Relaxed structures: Ca2MgS3

In Ca2MgS3, one S atom in 12 (next to 6 Ca) was replaced by P, Cl or Se. All runs used one cell of 24 atoms, in which the atoms and the lattice relaxed.

P substituting for S (next to 6 Ca) in Ca2MgS3 (P-3m1), 1 in 12, spin-polarized, relaxed in r2SCAN (our DFT code):
{"group": "P-3m1", "cell": {"a": 7.815, "c": 9.689}, "sites": [["Ca", "2d", "1/3", "2/3", 0.674], ["Ca", "6i", 0.1676, 0.3352, 0.321], ["Mg", "1a", 0, 0, 0], ["Mg", "3e", 0, 0.5, 0], ["P", "1b", 0, 0, 0.5], ["S", "2d", "1/3", "2/3", 0.1483], ["S", "3f", 0, 0.5, 0.5], ["S", "6i", 0.1675, 0.335, 0.8524]]}

P substituting for S (next to 6 Ca) in Ca2MgS3 (P-3m1), 1 in 12, spin-polarized, relaxed in PBEsol (VASP):
{"group": "P-3m1", "cell": {"a": 7.744, "c": 9.602}, "sites": [["Ca", "2d", "1/3", "2/3", 0.674], ["Ca", "6i", 0.1674, 0.3348, 0.3212], ["Mg", "1a", 0, 0, 0], ["Mg", "3e", 0, 0.5, 0], ["P", "1b", 0, 0, 0.5], ["S", "2d", "1/3", "2/3", 0.1485], ["S", "3f", 0, 0.5, 0.5], ["S", "6i", 0.1676, 0.3351, 0.8524]]}

Cl substituting for S (next to 6 Ca) in Ca2MgS3 (P-3m1), 1 in 12, spin-polarized, relaxed in r2SCAN (our DFT code):
{"group": "P-3m1", "cell": {"a": 7.803, "c": 9.59}, "sites": [["Ca", "2d", "1/3", "2/3", 0.6732], ["Ca", "6i", 0.1714, 0.3428, 0.3216], ["Cl", "1b", 0, 0, 0.5], ["Mg", "1a", 0, 0, 0], ["Mg", "3e", 0, 0.5, 0], ["S", "2d", "1/3", "2/3", 0.1444], ["S", "3f", 0, 0.5, 0.5], ["S", "6i", 0.1656, 0.3312, 0.8492]]}

Cl substituting for S (next to 6 Ca) in Ca2MgS3 (P-3m1), 1 in 12, spin-polarized, relaxed in PBEsol (VASP):
{"group": "P-3m1", "cell": {"a": 7.741, "c": 9.495}, "sites": [["Ca", "2d", "1/3", "2/3", 0.6732], ["Ca", "6i", 0.1713, 0.3426, 0.3217], ["Cl", "1b", 0, 0, 0.5], ["Mg", "1a", 0, 0, 0], ["Mg", "3e", 0, 0.5, 0], ["S", "2d", "1/3", "2/3", 0.1445], ["S", "3f", 0, 0.5, 0.5], ["S", "6i", 0.1656, 0.3313, 0.8492]]}

Se substituting for S (next to 6 Ca) in Ca2MgS3 (P-3m1), 1 in 12, relaxed in r2SCAN (our DFT code):
{"group": "P-3m1", "cell": {"a": 7.854, "c": 9.626}, "sites": [["Ca", "2d", "1/3", "2/3", 0.674], ["Ca", "6i", 0.1689, 0.3379, 0.3223], ["Mg", "1a", 0, 0, 0], ["Mg", "3e", 0, 0.5, 0], ["S", "2d", "1/3", "2/3", 0.1474], ["S", "3f", 0, 0.5, 0.5], ["S", "6i", 0.167, 0.334, 0.8512], ["Se", "1b", 0, 0, 0.5]]}

Se substituting for S (next to 6 Ca) in Ca2MgS3 (P-3m1), 1 in 12, relaxed in PBEsol (VASP):
{"group": "P-3m1", "cell": {"a": 7.791, "c": 9.534}, "sites": [["Ca", "2d", "1/3", "2/3", 0.674], ["Ca", "6i", 0.169, 0.3381, 0.3222], ["Mg", "1a", 0, 0, 0], ["Mg", "3e", 0, 0.5, 0], ["S", "2d", "1/3", "2/3", 0.1471], ["S", "3f", 0, 0.5, 0.5], ["S", "6i", 0.167, 0.3339, 0.8511], ["Se", "1b", 0, 0, 0.5]]}
